Relaxed structures: K2AgNbO4

In K2AgNbO4, a fraction x of the K atoms was replaced by Rb. Every composition used one cell of 8 atoms with 2 of these sites, and the atoms and the lattice relaxed.

K2AgNbO4 (I-4), relaxed in HSE06 (our DFT code):
{"group": "I-4", "cell": {"a": 5.672, "c": 9.78}, "sites": [["Ag", "2b", 0, 0, 0.5], ["K", "2a", 0, 0, 0], ["K", "2d", 0, 0.5, 0.75], ["Nb", "2c", 0, 0.5, 0.25], ["O", "8g", 0.168, 0.291, 0.357]]}

K2AgNbO4 (I-4), relaxed in r2SCAN (our DFT code):
{"group": "I-4", "cell": {"a": 5.76, "c": 9.243}, "sites": [["Ag", "2b", 0, 0, 0.5], ["K", "2a", 0, 0, 0], ["K", "2d", 0, 0.5, 0.75], ["Nb", "2c", 0, 0.5, 0.25], ["O", "8g", 0.1692, 0.2919, 0.3614]]}

RbKAgNbO4 (I-4), relaxed in PBEsol (our DFT code):
{"group": "I-4", "cell": {"a": 5.565, "c": 10.191}, "sites": [["Ag", "2b", 0, 0, 0.5], ["K", "2d", 0, 0.5, 0.75], ["Nb", "2c", 0, 0.5, 0.25], ["O", "8g", 0.1557, 0.2739, 0.3533], ["Rb", "2a", 0, 0, 0]]}

RbKAgNbO4 (I-4), relaxed in r2SCAN (our DFT code):
{"group": "I-4", "cell": {"a": 5.608, "c": 10.264}, "sites": [["Ag", "2b", 0, 0, 0.5], ["K", "2d", 0, 0.5, 0.75], ["Nb", "2c", 0, 0.5, 0.25], ["O", "8g", 0.1552, 0.2757, 0.3524], ["Rb", "2a", 0, 0, 0]]}

RbKAgNbO4 (I-4), relaxed in r2SCAN+D3(BJ)-ATM (our DFT code):
{"group": "I-4", "cell": {"a": 5.584, "c": 10.221}, "sites": [["Ag", "2b", 0, 0, 0.5], ["K", "2d", 0, 0.5, 0.75], ["Nb", "2c", 0, 0.5, 0.25], ["O", "8g", 0.1564, 0.2751, 0.3526], ["Rb", "2a", 0, 0, 0]]}

RbKAgNbO4 (I-4), relaxed in SCAN+rVV10 (VASP):
{"group": "I-4", "cell": {"a": 5.56, "c": 10.195}, "sites": [["Ag", "2b", 0, 0, 0.5], ["K", "2d", 0, 0.5, 0.75], ["Nb", "2c", 0, 0.5, 0.25], ["O", "8g", 0.1559, 0.2739, 0.3527], ["Rb", "2a", 0, 0, 0]]}

Rb2AgNbO4 (I-4), relaxed in PBEsol (our DFT code):
{"group": "I-4", "cell": {"a": 6.354, "c": 7.544}, "sites": [["Ag", "2b", 0, 0, 0.5], ["Nb", "2c", 0, 0.5, 0.25], ["O", "8g", 0.141, 0.3055, 0.3902], ["Rb", "2a", 0, 0, 0], ["Rb", "2d", 0, 0.5, 0.75]]}

Rb2AgNbO4 (I-4), relaxed in r2SCAN (our DFT code):
{"group": "I-4", "cell": {"a": 6.417, "c": 7.565}, "sites": [["Ag", "2b", 0, 0, 0.5], ["Nb", "2c", 0, 0.5, 0.25], ["O", "8g", 0.1402, 0.3075, 0.3895], ["Rb", "2a", 0, 0, 0], ["Rb", "2d", 0, 0.5, 0.75]]}

Rb2AgNbO4 (I-4), relaxed in r2SCAN+D3(BJ)-ATM (our DFT code):
{"group": "I-4", "cell": {"a": 6.398, "c": 7.493}, "sites": [["Ag", "2b", 0, 0, 0.5], ["Nb", "2c", 0, 0.5, 0.25], ["O", "8g", 0.1412, 0.3073, 0.3905], ["Rb", "2a", 0, 0, 0], ["Rb", "2d", 0, 0.5, 0.75]]}

Rb2AgNbO4 (I-4), relaxed in SCAN+rVV10 (VASP):
{"group": "I-4", "cell": {"a": 6.376, "c": 7.458}, "sites": [["Ag", "2b", 0, 0, 0.5], ["Nb", "2c", 0, 0.5, 0.25], ["O", "8g", 0.1412, 0.3067, 0.3909], ["Rb", "2a", 0, 0, 0], ["Rb", "2d", 0, 0.5, 0.75]]}
